Relaxed structures: Sc3Ni4Ge4

In Sc3Ni4Ge4, one Ge atom in 12 (9-fold site) was replaced by Si or As. All runs used one cell of 33 atoms, in which the atoms and the lattice relaxed.

Sc3Ni4Ge4 (started in Immm), relaxed in HSE06:
{"group": "C2/m", "cell": {"a": 7.631, "b": 12.853, "c": 3.886, "beta": 120.62}, "sites": [["Ge", "4g", 0, 0.2193, 0], ["Ge", "4i", 0.1942, 0.5, 0.1938], ["Ni", "8j", 0.1971, 0.1784, 0.697], ["Sc", "2a", 0, 0, 0], ["Sc", "4h", 0, 0.3726, 0.5]]}

Si substituting for Ge (9-fold site) in Sc3Ni4Ge4 (Immm), 1 in 12, relaxed in r2SCAN:
33
Lattice="-1.9453 3.2814 -6.406 -1.9453 3.2814 6.406 7.7802 6.5622 0" pbc="T T T"
Sc 1.945 6.564 -4.786
Ni 3.884 8.553 -4.208
Ni -0.003 4.569 -4.123
Ge 5.832 9.834 -3.603
Ge 0.001 6.565 -2.805
Ge 3.892 6.577 -2.811
Ni -1.943 5.269 -2.286
Ni 1.948 5.279 -2.281
Ni 5.837 7.847 -2.277
Ni 1.947 7.86 -2.286
Sc 0 3.283 -1.626
Sc 3.889 9.846 -1.625
Ge 1.938 1.993 0
Ge -1.947 4.568 0
Ge 1.946 4.563 0
Sc 3.905 6.55 0
Sc 7.758 6.545 0
Sc 0.007 6.568 0
Ge 1.951 8.585 0
Ge 5.835 8.568 0
Si 1.945 11.093 0
Sc 0 3.283 1.626
Sc 3.889 9.846 1.625
Ni -1.943 5.269 2.286
Ni 1.948 5.279 2.281
Ni 5.837 7.847 2.277
Ni 1.947 7.86 2.286
Ge 0.001 6.565 2.805
Ge 3.892 6.577 2.811
Ge 5.832 9.834 3.603
Ni -0.003 4.569 4.123
Ni 3.884 8.553 4.208
Sc 1.945 6.564 4.786

Si substituting for Ge (9-fold site) in Sc3Ni4Ge4 (Immm), 1 in 12, relaxed in PBEsol:
33
Lattice="-1.9321 3.2645 -6.3695 -1.9321 3.2645 6.3695 7.7275 6.5285 0" pbc="T T T"
Sc 1.932 6.53 -4.765
Ni 3.857 8.509 -4.179
Ni -0.003 4.546 -4.102
Ge 5.792 9.783 -3.585
Ge 0.001 6.532 -2.787
Ge 3.865 6.543 -2.793
Ni -1.93 5.242 -2.271
Ni 1.936 5.252 -2.266
Ni 1.933 7.819 -2.27
Ni 5.797 7.808 -2.262
Sc 0 3.265 -1.611
Sc 3.864 9.799 -1.61
Ge 1.925 1.975 0
Ge 1.932 4.543 0
Ge -1.933 4.551 0
Sc 0.008 6.535 0
Sc 3.879 6.511 0
Sc 7.704 6.511 0
Ge 1.941 8.534 0
Ge 5.794 8.518 0
Si 1.932 11.042 0
Sc 0 3.265 1.611
Sc 3.864 9.799 1.61
Ni -1.93 5.242 2.271
Ni 1.936 5.252 2.266
Ni 1.933 7.819 2.27
Ni 5.797 7.808 2.262
Ge 0.001 6.532 2.787
Ge 3.865 6.543 2.793
Ge 5.792 9.783 3.585
Ni -0.003 4.546 4.102
Ni 3.857 8.509 4.179
Sc 1.932 6.53 4.765

Si substituting for Ge (9-fold site) in Sc3Ni4Ge4 (Immm), 1 in 12, relaxed in r2SCAN+rVV10:
33
Lattice="-1.9389 3.2715 -6.3866 -1.9389 3.2715 6.3866 7.7559 6.5432 0" pbc="T T T"
Sc 1.939 6.544 -4.772
Ni 3.872 8.527 -4.192
Ni -0.003 4.556 -4.111
Ge 5.814 9.805 -3.593
Ge 0.001 6.546 -2.795
Ge 3.88 6.557 -2.801
Ni -1.937 5.253 -2.279
Ni 1.943 5.263 -2.274
Ni 1.941 7.837 -2.279
Ni 5.818 7.825 -2.271
Sc 0 3.273 -1.621
Sc 3.878 9.817 -1.619
Ge 1.933 1.986 0
Ge -1.941 4.555 0
Ge 1.94 4.55 0
Sc 0.007 6.548 0
Sc 3.892 6.531 0
Sc 7.735 6.527 0
Ge 5.817 8.541 0
Ge 1.946 8.558 0
Si 1.939 11.062 0
Sc 0 3.273 1.621
Sc 3.878 9.817 1.619
Ni -1.937 5.253 2.279
Ni 1.943 5.263 2.274
Ni 1.941 7.837 2.279
Ni 5.818 7.825 2.271
Ge 0.001 6.546 2.795
Ge 3.88 6.557 2.801
Ge 5.814 9.805 3.593
Ni -0.003 4.556 4.111
Ni 3.872 8.527 4.192
Sc 1.939 6.544 4.772

Si substituting for Ge (9-fold site) in Sc3Ni4Ge4 (Immm), 1 in 12, relaxed in HSE06:
33
Lattice="-1.943 3.279 -6.4104 -1.943 3.279 6.4104 7.7718 6.5577 0" pbc="T T T"
Sc 1.944 6.559 -4.784
Ni 3.881 8.544 -4.202
Ni -0.002 4.57 -4.122
Ge 5.825 9.83 -3.6
Ge 0.001 6.561 -2.814
Ge 3.887 6.57 -2.818
Ni -1.942 5.264 -2.29
Ni 1.946 5.272 -2.286
Ni 5.828 7.848 -2.285
Ni 1.946 7.858 -2.292
Sc -0.001 3.279 -1.634
Sc 3.885 9.841 -1.631
Ge 1.935 1.998 0
Ge -1.943 4.556 0
Ge 1.945 4.55 0
Sc 3.903 6.54 0
Sc 7.748 6.538 0
Sc 0.007 6.562 0
Ge 1.949 8.583 0
Ge 5.826 8.568 0
Si 1.944 11.078 0
Sc -0.001 3.279 1.634
Sc 3.885 9.841 1.631
Ni -1.942 5.264 2.29
Ni 1.946 5.272 2.286
Ni 5.828 7.848 2.285
Ni 1.946 7.858 2.292
Ge 0.001 6.561 2.814
Ge 3.887 6.57 2.818
Ge 5.825 9.83 3.6
Ni -0.002 4.57 4.122
Ni 3.881 8.544 4.202
Sc 1.944 6.559 4.784

As substituting for Ge (9-fold site) in Sc3Ni4Ge4 (Immm), 1 in 12, relaxed in r2SCAN:
33
Lattice="-1.9452 3.2834 -6.4158 -1.9452 3.2834 6.4158 7.783 6.568 0" pbc="T T T"
Sc 1.951 6.569 -4.788
Ni 0.005 4.579 -4.133
Ni 3.899 8.559 -4.121
Ge -1.941 3.291 -3.61
Ge -0.001 6.565 -2.809
Ge 3.89 6.569 -2.792
Ni -1.95 5.275 -2.285
Ni 1.945 5.279 -2.289
Ni 1.94 7.869 -2.291
Ni 5.839 7.861 -2.293
Sc 0 3.288 -1.627
Sc 3.887 9.836 -1.634
Sc 0.001 0.009 0
Ge 1.945 2.005 0
Ge -1.956 4.564 0
Ge 1.947 4.583 0
Sc -0.029 6.559 0
Sc 3.92 6.565 0
Ge 1.944 8.506 0
Ge 5.841 8.562 0
As 1.956 11.155 0
Sc 0 3.288 1.627
Sc 3.887 9.836 1.634
Ni -1.95 5.275 2.285
Ni 1.945 5.279 2.289
Ni 1.94 7.869 2.291
Ni 5.839 7.861 2.293
Ge -0.001 6.565 2.809
Ge 3.89 6.569 2.792
Ge -1.941 3.291 3.61
Ni 0.005 4.579 4.133
Ni 3.899 8.559 4.121
Sc 1.951 6.569 4.788

As substituting for Ge (9-fold site) in Sc3Ni4Ge4 (Immm), 1 in 12, relaxed in PBEsol:
33
Lattice="-1.9328 3.2654 -6.3773 -1.9328 3.2654 6.3773 7.7332 6.532 0" pbc="T T T"
Sc 1.939 6.532 -4.765
Ni 0.005 4.553 -4.112
Ni 3.873 8.513 -4.109
Ge -1.929 3.272 -3.59
Ge -0.001 6.529 -2.791
Ge 3.865 6.536 -2.774
Ni -1.938 5.246 -2.267
Ni 1.934 5.25 -2.272
Ni 1.928 7.826 -2.276
Ni 5.801 7.818 -2.275
Sc 0.001 3.27 -1.613
Sc 3.862 9.783 -1.619
Sc -0.002 0.004 0
Ge 1.929 1.991 0
Ge -1.942 4.543 0
Ge 1.933 4.563 0
Sc -0.03 6.528 0
Sc 3.898 6.528 0
Ge 1.933 8.457 0
Ge 5.805 8.512 0
As 1.943 11.088 0
Sc 0.001 3.27 1.613
Sc 3.862 9.783 1.619
Ni -1.938 5.246 2.267
Ni 1.934 5.25 2.272
Ni 1.928 7.826 2.276
Ni 5.801 7.818 2.275
Ge -0.001 6.529 2.791
Ge 3.865 6.536 2.774
Ge -1.929 3.272 3.59
Ni 0.005 4.553 4.112
Ni 3.873 8.513 4.109
Sc 1.939 6.532 4.765

As substituting for Ge (9-fold site) in Sc3Ni4Ge4 (Immm), 1 in 12, relaxed in r2SCAN+rVV10:
33
Lattice="-1.939 3.2734 -6.3956 -1.939 3.2734 6.3956 7.7591 6.5488 0" pbc="T T T"
Sc 1.945 6.55 -4.773
Ni 0.005 4.565 -4.121
Ni 3.887 8.534 -4.11
Ge -1.934 3.28 -3.599
Ge -0.001 6.546 -2.8
Ge 3.878 6.55 -2.782
Ni -1.944 5.259 -2.277
Ni 1.939 5.263 -2.281
Ni 1.935 7.845 -2.283
Ni 5.821 7.837 -2.285
Sc 0.001 3.278 -1.621
Sc 3.876 9.808 -1.629
Sc 0.001 0.006 0
Ge 1.938 1.999 0
Ge -1.949 4.55 0
Ge 1.941 4.569 0
Sc -0.028 6.539 0
Sc 3.907 6.545 0
Ge 1.939 8.482 0
Ge 5.824 8.536 0
As 1.95 11.12 0
Sc 0.001 3.278 1.621
Sc 3.876 9.808 1.629
Ni -1.944 5.259 2.277
Ni 1.939 5.263 2.281
Ni 1.935 7.845 2.283
Ni 5.821 7.837 2.285
Ge -0.001 6.546 2.8
Ge 3.878 6.55 2.782
Ge -1.934 3.28 3.599
Ni 0.005 4.565 4.121
Ni 3.887 8.534 4.11
Sc 1.945 6.55 4.773

As substituting for Ge (9-fold site) in Sc3Ni4Ge4 (Immm), 1 in 12, relaxed in HSE06:
33
Lattice="-1.9433 3.2786 -6.4207 -1.9433 3.2786 6.4207 7.777 6.5593 0" pbc="T T T"
Sc 1.95 6.561 -4.786
Ni 0.006 4.576 -4.131
Ni 3.899 8.544 -4.127
Ge -1.937 3.286 -3.607
Ge -0.002 6.557 -2.819
Ge 3.886 6.561 -2.796
Ni -1.946 5.265 -2.291
Ni 1.942 5.271 -2.294
Ni 1.937 7.863 -2.299
Ni 5.834 7.852 -2.302
Sc 0 3.283 -1.631
Sc 3.885 9.82 -1.642
Sc -0.004 0.006 0
Ge 1.941 2.009 0
Ge -1.956 4.551 0
Ge 1.948 4.575 0
Sc -0.032 6.55 0
Sc 3.923 6.555 0
Ge 1.945 8.504 0
Ge 5.838 8.553 0
As 1.955 11.125 0
Sc 0 3.283 1.631
Sc 3.885 9.82 1.642
Ni -1.946 5.265 2.291
Ni 1.942 5.271 2.294
Ni 1.937 7.863 2.299
Ni 5.834 7.852 2.302
Ge -0.002 6.557 2.819
Ge 3.886 6.561 2.796
Ge -1.937 3.286 3.607
Ni 0.006 4.576 4.131
Ni 3.899 8.544 4.127
Sc 1.95 6.561 4.786
